Relaxed structures: Sc2PbHfO6

One point defect at a time was put into Sc2PbHfO6: O vacancy (site 2 of 2); Hf-on-Pb antisite. The perfect cell has 40 atoms. Its lattice was held, and the atoms relaxed.

Sc2PbHfO6 (R3), relaxed in HSE06:
{"group": "R3", "cell": {"a": 5.546, "c": 14.656}, "sites": [["Hf", "3a", 0, 0, 0.9866], ["O", "9b", 0.0041, 0.3468, 0.0421], ["O", "9b", 0.0271, 0.585, 0.5513], ["Pb", "3a", 0, 0, 0.5148], ["Sc", "3a", 0, 0, 0.2861], ["Sc", "3a", 0, 0, 0.7782]]}

A neutral O vacancy (site 2 of 2) in Sc2PbHfO6 (R3), 40-atom cell, relaxed in HSE06:
39
Lattice="0 -6.4036 -4.8853 -5.5456 -3.2018 4.8853 -5.5456 3.2018 -4.8853" pbc="T T T"
Hf -5.556 -3.195 -9.569
Sc -5.511 -3.224 -6.508
O -6.536 -4.79 -5.557
O -3.682 -3.262 -5.519
O -6.391 -1.572 -5.535
Hf -5.475 -6.321 -4.652
Hf -8.283 -1.626 -4.712
Hf -2.783 -1.598 -4.676
Sc -8.301 -4.813 -4.205
Sc -2.775 -4.774 -4.201
Sc -5.545 0.016 -4.192
O -6.998 -5.994 -3.206
O -1.469 -6 -3.19
O -4.418 -5.404 -3.203
O -10.007 -5.334 -3.201
O -7.963 -3.086 -3.206
O -2.385 -3.066 -3.186
O -4.227 -1.161 -3.185
O -7.222 -0.571 -3.176
O -5.148 1.736 -3.193
Pb -5.709 -2.948 -2.429
Sc -8.469 -1.598 -1.679
Sc -5.548 -6.374 -1.641
Sc -2.774 -1.607 -1.624
O -3.681 -6.486 -0.658
O -6.501 -7.95 -0.624
O -6.399 -4.847 -0.561
O -9.313 -3.158 -0.622
O -3.678 -3.166 -0.563
O -0.943 -1.659 -0.602
O -9.195 0.013 -0.628
O -3.608 0.049 -0.643
Sc -5.518 -3.277 0.711
O -5.231 -1.497 1.584
O -4.246 -4.457 1.685
O -7.227 -3.736 1.702
Pb -5.593 -6.482 2.215
Pb -8.276 -1.623 2.184
Pb -2.762 -1.562 2.204

A neutral O vacancy (site 2 of 2) in Sc2PbHfO6 (R3), 40-atom cell, relaxed in PBEsol:
39
Lattice="0 -6.3817 -4.8526 -5.5268 -3.1909 4.8526 -5.5268 3.1909 -4.8526" pbc="T T T"
Hf -5.54 -3.186 -9.513
Sc -5.494 -3.211 -6.461
O -6.525 -4.78 -5.531
O -3.663 -3.251 -5.492
O -6.369 -1.562 -5.5
Hf -8.254 -1.625 -4.683
Hf -2.77 -1.592 -4.654
Hf -5.46 -6.294 -4.628
Sc -8.278 -4.798 -4.179
Sc -2.764 -4.758 -4.176
Sc -5.527 0.013 -4.164
O -6.975 -5.959 -3.172
O -1.464 -5.971 -3.162
O -4.41 -5.365 -3.175
O -9.969 -5.324 -3.172
O -7.945 -3.083 -3.176
O -2.391 -3.058 -3.157
O -4.207 -1.149 -3.157
O -5.139 1.726 -3.165
O -7.185 -0.583 -3.135
Pb -5.678 -2.957 -2.425
Sc -8.432 -1.593 -1.656
Sc -5.528 -6.359 -1.629
Sc -2.769 -1.6 -1.608
O -3.663 -6.466 -0.663
O -6.487 -7.927 -0.628
O -6.37 -4.825 -0.562
O -9.287 -3.152 -0.626
O -3.666 -3.157 -0.561
O -0.935 -1.661 -0.607
O -9.166 0.024 -0.633
O -3.598 0.054 -0.64
Sc -5.5 -3.26 0.704
O -5.22 -1.486 1.586
O -4.226 -4.432 1.682
O -7.191 -3.733 1.7
Pb -5.573 -6.45 2.201
Pb -8.247 -1.612 2.16
Pb -2.753 -1.568 2.184

A neutral O vacancy (site 2 of 2) in Sc2PbHfO6 (R3), 40-atom cell, relaxed in r2SCAN:
39
Lattice="0 -6.4086 -4.8817 -5.55 -3.2043 4.8817 -5.55 3.2043 -4.8817" pbc="T T T"
Hf -5.56 -3.199 -9.565
Sc -5.519 -3.225 -6.5
O -6.545 -4.799 -5.558
O -3.682 -3.263 -5.519
O -6.4 -1.571 -5.532
Hf -8.29 -1.628 -4.711
Hf -2.785 -1.602 -4.676
Hf -5.48 -6.322 -4.649
Sc -8.31 -4.817 -4.201
Sc -2.775 -4.78 -4.195
Sc -5.549 0.015 -4.19
O -7.005 -5.993 -3.199
O -1.471 -6.006 -3.185
O -4.425 -5.399 -3.197
O -10.015 -5.34 -3.195
O -7.971 -3.09 -3.201
O -2.391 -3.07 -3.18
O -4.23 -1.161 -3.181
O -7.223 -0.573 -3.168
O -5.153 1.735 -3.189
Pb -5.709 -2.956 -2.43
Sc -8.469 -1.6 -1.671
Sc -5.553 -6.383 -1.638
Sc -2.776 -1.607 -1.62
O -3.683 -6.487 -0.66
O -6.507 -7.962 -0.626
O -6.407 -4.854 -0.562
O -9.318 -3.167 -0.626
O -3.675 -3.17 -0.563
O -0.939 -1.659 -0.608
O -9.206 0.017 -0.631
O -3.615 0.052 -0.644
Sc -5.524 -3.275 0.707
O -5.238 -1.495 1.585
O -4.247 -4.455 1.686
O -7.231 -3.74 1.701
Pb -5.593 -6.479 2.211
Pb -8.286 -1.621 2.187
Pb -2.765 -1.573 2.2

A neutral Hf-on-Pb antisite in Sc2PbHfO6 (R3), 40-atom cell, relaxed in HSE06:
{"group": "R3", "cell": {"a": 11.091, "c": 14.656}, "sites": [["Hf", "3a", 0, 0, 0.4852], ["Hf", "3a", 0, 0, 0.9855], ["Hf", "9b", 0.1627, 0.8294, 0.3218], ["O", "9b", 0.0035, 0.3363, 0.7036], ["O", "9b", 0.0041, 0.8452, 0.3879], ["O", "9b", 0.0122, 0.8375, 0.7123], ["O", "9b", 0.0477, 0.6799, 0.2207], ["O", "9b", 0.0573, 0.1893, 0.2199], ["O", "9b", 0.1553, 0.0429, 0.8834], ["O", "9b", 0.1606, 0.4812, 0.2152], ["O", "9b", 0.1624, 0.6686, 0.7083], ["Pb", "9b", 0.0042, 0.5045, 0.5121], ["Sc", "3a", 0, 0, 0.2912], ["Sc", "3a", 0, 0, 0.7757], ["Sc", "9b", 0.0014, 0.5012, 0.7796], ["Sc", "9b", 0.0054, 0.501, 0.2841]]}

A neutral Hf-on-Pb antisite in Sc2PbHfO6 (R3), 40-atom cell, relaxed in PBEsol:
{"group": "R3", "cell": {"a": 11.054, "c": 14.558}, "sites": [["Hf", "3a", 0, 0, 0.4901], ["Hf", "3a", 0, 0, 0.9857], ["Hf", "9b", 0.0015, 0.506, 0.9896], ["O", "9b", 0.0007, 0.3312, 0.0368], ["O", "9b", 0.0045, 0.8517, 0.3881], ["O", "9b", 0.0124, 0.8375, 0.7122], ["O", "9b", 0.0483, 0.6795, 0.2196], ["O", "9b", 0.0588, 0.1876, 0.2188], ["O", "9b", 0.1556, 0.0439, 0.8829], ["O", "9b", 0.1634, 0.6707, 0.7089], ["O", "9b", 0.1653, 0.4857, 0.217], ["Pb", "9b", 0.0036, 0.5031, 0.512], ["Sc", "3a", 0, 0, 0.2868], ["Sc", "3a", 0, 0, 0.7755], ["Sc", "9b", 0.0003, 0.5021, 0.7783], ["Sc", "9b", 0.0049, 0.5005, 0.2846]]}

A neutral Hf-on-Pb antisite in Sc2PbHfO6 (R3), 40-atom cell, relaxed in r2SCAN:
{"group": "R3", "cell": {"a": 11.1, "c": 14.645}, "sites": [["Hf", "3a", 0, 0, 0.488], ["Hf", "3a", 0, 0, 0.9855], ["Hf", "9b", 0.0008, 0.5052, 0.9892], ["O", "9b", 0.0001, 0.3311, 0.0367], ["O", "9b", 0.0046, 0.8487, 0.3879], ["O", "9b", 0.012, 0.8371, 0.7124], ["O", "9b", 0.0476, 0.6797, 0.2205], ["O", "9b", 0.058, 0.1884, 0.2195], ["O", "9b", 0.1554, 0.043, 0.8832], ["O", "9b", 0.1633, 0.6696, 0.7084], ["O", "9b", 0.1642, 0.4849, 0.2161], ["Pb", "9b", 0.0039, 0.5038, 0.5121], ["Sc", "3a", 0, 0, 0.2882], ["Sc", "3a", 0, 0, 0.7756], ["Sc", "9b", 0.0008, 0.5016, 0.7789], ["Sc", "9b", 0.0051, 0.5007, 0.2843]]}
